Relaxed structures: AgBr

In AgBr, a fraction x of the Br atoms was replaced by Cl. Every composition used one cell of 8 atoms with 4 of these sites, and the atoms and the lattice relaxed.

Ag4Br3Cl (Pm-3m), relaxed in PBEsol (GPAW):
{"group": "Pm-3m", "cell": {"a": 5.631}, "sites": [["Ag", "1a", 0, 0, 0], ["Ag", "3c", 0, 0.5, 0.5], ["Br", "3d", 0, 0, 0.5], ["Cl", "1b", 0.5, 0.5, 0.5]]}

Ag2BrCl (P4/mmm), relaxed in PBE (VASP):
{"group": "P4/mmm", "cell": {"a": 4.062, "c": 5.7}, "sites": [["Ag", "1a", 0, 0, 0], ["Ag", "1d", 0.5, 0.5, 0.5], ["Br", "1c", 0.5, 0.5, 0], ["Cl", "1b", 0, 0, 0.5]]}

Ag2BrCl (P4/mmm), relaxed in PBEsol (GPAW):
{"group": "P4/mmm", "cell": {"a": 3.949, "c": 5.554}, "sites": [["Ag", "1a", 0, 0, 0], ["Ag", "1d", 0.5, 0.5, 0.5], ["Br", "1c", 0.5, 0.5, 0], ["Cl", "1b", 0, 0, 0.5]]}

Ag4BrCl3 (Pm-3m), relaxed in PBE (VASP):
{"group": "Pm-3m", "cell": {"a": 5.669}, "sites": [["Ag", "1b", 0.5, 0.5, 0.5], ["Ag", "3d", 0, 0, 0.5], ["Br", "1a", 0, 0, 0], ["Cl", "3c", 0, 0.5, 0.5]]}

Ag4BrCl3 (Pm-3m), relaxed in PBEsol (GPAW):
{"group": "Pm-3m", "cell": {"a": 5.515}, "sites": [["Ag", "1b", 0.5, 0.5, 0.5], ["Ag", "3d", 0, 0, 0.5], ["Br", "1a", 0, 0, 0], ["Cl", "3c", 0, 0.5, 0.5]]}
